Relaxed structures: Sr2AlTaO6

In Sr2AlTaO6, every Ta atom was replaced by Nb or Bi. Each began in the structure of Sr2AlTaO6, and the atoms and the lattice relaxed within its symmetry.

Sr2AlBiO6 (P4/mmm), held on the lattice of Sr2AlTaO6, relaxed in PBEsol (VASP):
{"group": "P4/mmm", "cell": {"a": 3.924, "c": 7.797}, "sites": [["Al", "1d", 0.5, 0.5, 0.5], ["Bi", "1c", 0.5, 0.5, 0], ["O", "2e", 0, 0.5, 0.5], ["O", "2f", 0, 0.5, 0], ["O", "2h", 0.5, 0.5, 0.26], ["Sr", "2g", 0, 0, 0.2868]]}
